Relaxed structures: Zn3Ga2O6

The amount of N in Zn3Ga2O6 was varied, by putting it in place of one O atom (site 5 of 6) in cells of 33 and 11 atoms. In each cell the atoms and the lattice relaxed.

N substituting for O (site 5 of 6) in Zn3Ga2O6 (R3m), 5.56% N, spin-polarized, relaxed in PBE (VASP):
33
Lattice="0 5.6259 0.0004 4.8722 2.8129 0.0002 0 -1.8762 -14.0078" pbc="T T T"
Ga 1.63 0.94 -13.898
Ga 0 3.743 -13.898
Ga 3.242 3.753 -13.898
N 0 -0.001 -13.036
O 1.624 2.812 -12.972
O 3.248 5.625 -12.972
Zn 0 0 -10.999
Zn 1.624 2.813 -11.005
Zn 3.248 5.626 -11.005
O 1.618 0.934 -10.323
O 3.255 3.746 -10.323
O 0 3.758 -10.324
O 0 0 -8.306
Ga 1.624 0.937 -8.287
O 1.624 2.812 -8.31
Ga 3.249 3.75 -8.287
Ga 0 3.751 -8.287
O 3.248 5.625 -8.31
O 1.625 0.937 -6.273
O 0 3.75 -6.273
O 3.247 3.75 -6.272
Zn 0 0 -5.576
Zn 1.623 2.812 -5.574
Zn 3.249 5.625 -5.574
O 0 0.006 -3.59
O 1.619 2.81 -3.588
O 3.253 5.623 -3.588
Zn 1.629 0.934 -2.883
Zn 3.243 3.747 -2.883
Zn 0 3.757 -2.883
O 1.66 0.917 -0.914
O 3.212 3.729 -0.914
O 0 3.792 -0.913

N substituting for O (site 5 of 6) in Zn3Ga2O6 (R3m), 16.7% N, spin-polarized, relaxed in PBE (VASP):
11
Lattice="-1.6181 -2.8026 0 -1.6181 2.8026 0 1.6181 0.9342 -14.1971" pbc="T T T"
Ga -1.618 0.934 -14.17
N 0 0 -13.126
Zn 0 0 -11.171
O -1.618 0.934 -10.392
Ga -1.618 0.934 -8.398
O 0 0 -8.336
O -1.618 0.934 -6.325
Zn 0 0 -5.666
O 0 0 -3.654
Zn -1.618 0.934 -2.968
O -1.618 0.934 -0.979
